Relaxed structures: Mg15PbGe8

A second Pb atom was put on Mg sites at different distances from the first, in Pb-doped Mg2Ge. All runs used one cell of 24 atoms, in which the atoms and the lattice relaxed.

Mg15PbGe8 (I-4m2), relaxed in r2SCAN:
{"group": "I-4m2", "cell": {"a": 8.496, "c": 13.909}, "sites": [["Ge", "8i", 0, 0.2503, 0.6273], ["Ge", "8i", 0, 0.274, 0.1326], ["Mg", "2b", 0, 0, 0.5], ["Mg", "4f", 0, 0.5, 0.5031], ["Mg", "8g", 0.2495, 0.2495, 0.5], ["Mg", "8i", 0, 0.2379, 0.3228], ["Mg", "8i", 0, 0.2612, 0.8201], ["Pb", "2a", 0, 0, 0]]}

Mg15PbGe8 (I-4m2), relaxed in PBEsol:
{"group": "I-4m2", "cell": {"a": 8.451, "c": 13.983}, "sites": [["Ge", "8i", 0, 0.25, 0.6282], ["Ge", "8i", 0, 0.2753, 0.1332], ["Mg", "2b", 0, 0, 0.5], ["Mg", "4f", 0, 0.5, 0.5043], ["Mg", "8g", 0.2494, 0.2494, 0.5], ["Mg", "8i", 0, 0.237, 0.323], ["Mg", "8i", 0, 0.2584, 0.8204], ["Pb", "2a", 0, 0, 0]]}

Mg7PbGe4 (C2/m), close pair, relaxed in r2SCAN:
{"group": "C2/m", "cell": {"a": 12.268, "b": 12.076, "c": 9.222, "beta": 130.6}, "sites": [["Ge", "4i", 0.0008, 0.5, 0.2534], ["Ge", "4i", 0.0177, 0, 0.7227], ["Ge", "8j", 0.2331, 0.2395, 0.7357], ["Mg", "4g", 0, 0.3751, 0], ["Mg", "4i", 0.1783, 0.5, 0.6381], ["Mg", "4i", 0.2162, 0, 0.6444], ["Mg", "8j", 0.0512, 0.2528, 0.3559], ["Mg", "8j", 0.2468, 0.3747, 0.9951], ["Pb", "4g", 0, 0.1276, 0]]}

Mg7PbGe4 (C2/m), close pair, relaxed in PBEsol:
{"group": "C2/m", "cell": {"a": 12.115, "b": 12.046, "c": 9.213, "beta": 130.14}, "sites": [["Ge", "4i", 0.0003, 0.5, 0.255], ["Ge", "4i", 0.0162, 0, 0.7215], ["Ge", "8j", 0.2324, 0.238, 0.7341], ["Mg", "4g", 0, 0.3759, 0], ["Mg", "4i", 0.1845, 0.5, 0.639], ["Mg", "4i", 0.2176, 0, 0.6455], ["Mg", "8j", 0.0534, 0.2542, 0.3555], ["Mg", "8j", 0.2464, 0.3747, 0.9931], ["Pb", "4g", 0, 0.1278, 0]]}

Mg7PbGe4 (Imm2), middle pair, relaxed in r2SCAN:
{"group": "Imm2", "cell": {"a": 8.532, "b": 8.715, "c": 13.922}, "sites": [["Ge", "4c", 0.1613, 0, 0.114], ["Ge", "4c", 0.249, 0, 0.6302], ["Ge", "4d", 0, 0.2442, 0.3749], ["Ge", "4d", 0, 0.3313, 0.861], ["Mg", "2a", 0, 0, 0.5002], ["Mg", "2b", 0, 0.5, 0.017], ["Mg", "4c", 0.1806, 0.5, 0.3229], ["Mg", "4c", 0.2182, 0, 0.3107], ["Mg", "4d", 0, 0.186, 0.6924], ["Mg", "4d", 0, 0.2556, 0.1795], ["Mg", "8e", 0.2475, 0.2405, 0.9991], ["Pb", "2a", 0, 0, 0.9077], ["Pb", "2b", 0, 0.5, 0.6076]]}

Mg7PbGe4 (Imm2), middle pair, relaxed in PBEsol:
{"group": "Imm2", "cell": {"a": 8.502, "b": 8.662, "c": 13.954}, "sites": [["Ge", "4c", 0.1599, 0, 0.1146], ["Ge", "4c", 0.2499, 0, 0.6322], ["Ge", "4d", 0, 0.2436, 0.3763], ["Ge", "4d", 0, 0.3323, 0.8608], ["Mg", "2a", 0, 0, 0.5022], ["Mg", "2b", 0, 0.5, 0.0179], ["Mg", "4c", 0.1826, 0.5, 0.3248], ["Mg", "4c", 0.2192, 0, 0.3102], ["Mg", "4d", 0, 0.1909, 0.692], ["Mg", "4d", 0, 0.261, 0.1809], ["Mg", "8e", 0.2447, 0.243, 0.9988], ["Pb", "2a", 0, 0, 0.9107], ["Pb", "2b", 0, 0.5, 0.5902]]}

Mg7PbGe4 (Cm), far pair, relaxed in r2SCAN:
{"group": "Cm", "cell": {"a": 16.261, "b": 8.666, "c": 8.554, "beta": 121.07}, "sites": [["Ge", "2a", 0.375, 0, 0.1283], ["Ge", "2a", 0.3772, 0.5, 0.2216], ["Ge", "2a", 0.3773, 0.5, 0.5461], ["Ge", "2a", 0.3833, 0, 0.6289], ["Ge", "4b", 0.1272, 0.2431, 0.1326], ["Ge", "4b", 0.1337, 0.2628, 0.6057], ["Mg", "2a", 0.0092, 0.5, 0.5004], ["Mg", "2a", 0.0107, 0.5, 0.0122], ["Mg", "2a", 0.0442, 0, 0.5496], ["Mg", "2a", 0.1796, 0, 0.9898], ["Mg", "2a", 0.1798, 0, 0.4004], ["Mg", "2a", 0.1869, 0.5, 0.4264], ["Mg", "4b", 0.0044, 0.2368, 0.7575], ["Mg", "4b", 0.3147, 0.183, 0.8128], ["Mg", "4b", 0.3233, 0.2305, 0.334], ["Mg", "4b", 0.4934, 0.2637, 0.2345], ["Pb", "2a", 0.1832, 0.5, 0.9385], ["Pb", "2a", 0.4002, 0.5, 0.9036]]}

Mg7PbGe4 (Cm), far pair, relaxed in PBEsol:
{"group": "Cm", "cell": {"a": 16.28, "b": 8.594, "c": 8.527, "beta": 120.97}, "sites": [["Ge", "2a", 0.3722, 0.5, 0.5424], ["Ge", "2a", 0.3735, 0.5, 0.2129], ["Ge", "2a", 0.3746, 0, 0.1289], ["Ge", "2a", 0.381, 0, 0.6277], ["Ge", "4b", 0.1244, 0.2385, 0.1283], ["Ge", "4b", 0.1344, 0.2608, 0.6142], ["Mg", "2a", 0.0076, 0.5, 0.5016], ["Mg", "2a", 0.0101, 0.5, 0.0117], ["Mg", "2a", 0.0381, 0, 0.5417], ["Mg", "2a", 0.1784, 0, 0.9696], ["Mg", "2a", 0.1794, 0, 0.4059], ["Mg", "2a", 0.1848, 0.5, 0.4324], ["Mg", "4b", 0.0027, 0.2398, 0.7514], ["Mg", "4b", 0.3177, 0.1921, 0.8164], ["Mg", "4b", 0.3209, 0.2252, 0.3289], ["Mg", "4b", 0.4949, 0.2598, 0.2425], ["Pb", "2a", 0.1814, 0.5, 0.9315], ["Pb", "2a", 0.4289, 0.5, 0.9303]]}
